Relaxed structures: HfZrN2

One point defect at a time was put into HfZrN2: Hf-on-Zr antisite; Hf vacancy; Zr-on-Hf antisite. The perfect cell has 32 atoms. Its lattice was held, and the atoms relaxed.

A neutral Hf vacancy in HfZrN2 (P4/nmm), 32-atom cell, relaxed in PBEsol (VASP):
{"group": "I4mm", "cell": {"a": 6.4, "c": 18.073}, "sites": [["Hf", "2a", 0, 0, 0.6868], ["Hf", "4b", 0, 0.5, 0.1873], ["Hf", "8c", 0.2443, 0.2443, 0.3099], ["N", "2a", 0, 0, 0.0596], ["N", "2a", 0, 0, 0.315], ["N", "2a", 0, 0, 0.5667], ["N", "2a", 0, 0, 0.8092], ["N", "4b", 0, 0.5, 0.0647], ["N", "4b", 0, 0.5, 0.3107], ["N", "8c", 0.2413, 0.2413, 0.6893], ["N", "8c", 0.2496, 0.2496, 0.9354], ["Zr", "2a", 0, 0, 0.441], ["Zr", "2a", 0, 0, 0.9352], ["Zr", "4b", 0, 0.5, 0.4382], ["Zr", "8c", 0.2454, 0.2454, 0.0647]]}

A neutral Zr-on-Hf antisite in HfZrN2 (P4/nmm), 32-atom cell, relaxed in PBEsol (VASP):
{"group": "I4mm", "cell": {"a": 6.4, "c": 18.073}, "sites": [["Hf", "2a", 0, 0, 0.687], ["Hf", "4b", 0, 0.5, 0.187], ["Hf", "8c", 0.2493, 0.2493, 0.3129], ["N", "2a", 0, 0, 0.0621], ["N", "2a", 0, 0, 0.3127], ["N", "2a", 0, 0, 0.5644], ["N", "2a", 0, 0, 0.811], ["N", "4b", 0, 0.5, 0.0643], ["N", "4b", 0, 0.5, 0.3109], ["N", "8c", 0.2466, 0.2466, 0.6891], ["N", "8c", 0.2499, 0.2499, 0.9358], ["Zr", "2a", 0, 0, 0.1869], ["Zr", "2a", 0, 0, 0.4383], ["Zr", "2a", 0, 0, 0.9379], ["Zr", "4b", 0, 0.5, 0.4381], ["Zr", "8c", 0.2496, 0.2496, 0.062]]}
